Relaxed structures: Ti3V2N5

Hydrostatic pressure was applied to Ti3V2N5. The atoms and the lattice relaxed at each pressure.

Ti3V2N5 (R-3m), at 5 GPa, relaxed in r2SCAN (VASP):
{"group": "R-3m", "cell": {"a": 2.95, "c": 35.937}, "sites": [["N", "3b", 0, 0, 0.5], ["N", "6c", 0, 0, 0.099], ["N", "6c", 0, 0, 0.2999], ["Ti", "3a", 0, 0, 0], ["Ti", "6c", 0, 0, 0.2012], ["V", "6c", 0, 0, 0.3998]]}

Ti3V2N5 (R-3m), at 5 GPa, relaxed in PBEsol (Quantum ESPRESSO):
{"group": "R-3m", "cell": {"a": 2.924, "c": 35.668}, "sites": [["N", "3b", 0, 0, 0.5], ["N", "6c", 0, 0, 0.0987], ["N", "6c", 0, 0, 0.2998], ["Ti", "3a", 0, 0, 0], ["Ti", "6c", 0, 0, 0.2011], ["V", "6c", 0, 0, 0.3997]]}

Ti3V2N5 (R-3m), at 10 GPa, relaxed in r2SCAN (VASP):
{"group": "R-3m", "cell": {"a": 2.935, "c": 35.762}, "sites": [["N", "3b", 0, 0, 0.5], ["N", "6c", 0, 0, 0.0989], ["N", "6c", 0, 0, 0.2999], ["Ti", "3a", 0, 0, 0], ["Ti", "6c", 0, 0, 0.2012], ["V", "6c", 0, 0, 0.3998]]}

Ti3V2N5 (R-3m), at 10 GPa, relaxed in PBEsol (Quantum ESPRESSO):
{"group": "R-3m", "cell": {"a": 2.91, "c": 35.499}, "sites": [["N", "3b", 0, 0, 0.5], ["N", "6c", 0, 0, 0.0987], ["N", "6c", 0, 0, 0.2997], ["Ti", "3a", 0, 0, 0], ["Ti", "6c", 0, 0, 0.201], ["V", "6c", 0, 0, 0.3997]]}

Ti3V2N5 (R-3m), at 15 GPa, relaxed in r2SCAN (VASP):
{"group": "R-3m", "cell": {"a": 2.921, "c": 35.598}, "sites": [["N", "3b", 0, 0, 0.5], ["N", "6c", 0, 0, 0.0989], ["N", "6c", 0, 0, 0.2999], ["Ti", "3a", 0, 0, 0], ["Ti", "6c", 0, 0, 0.2012], ["V", "6c", 0, 0, 0.3998]]}

Ti3V2N5 (R-3m), at 20 GPa, relaxed in r2SCAN (VASP):
{"group": "R-3m", "cell": {"a": 2.909, "c": 35.444}, "sites": [["N", "3b", 0, 0, 0.5], ["N", "6c", 0, 0, 0.0989], ["N", "6c", 0, 0, 0.2999], ["Ti", "3a", 0, 0, 0], ["Ti", "6c", 0, 0, 0.2012], ["V", "6c", 0, 0, 0.3997]]}

Ti3V2N5 (R-3m), at 20 GPa, relaxed in PBEsol (Quantum ESPRESSO):
{"group": "R-3m", "cell": {"a": 2.884, "c": 35.185}, "sites": [["N", "3b", 0, 0, 0.5], ["N", "6c", 0, 0, 0.0987], ["N", "6c", 0, 0, 0.2997], ["Ti", "3a", 0, 0, 0], ["Ti", "6c", 0, 0, 0.201], ["V", "6c", 0, 0, 0.3997]]}
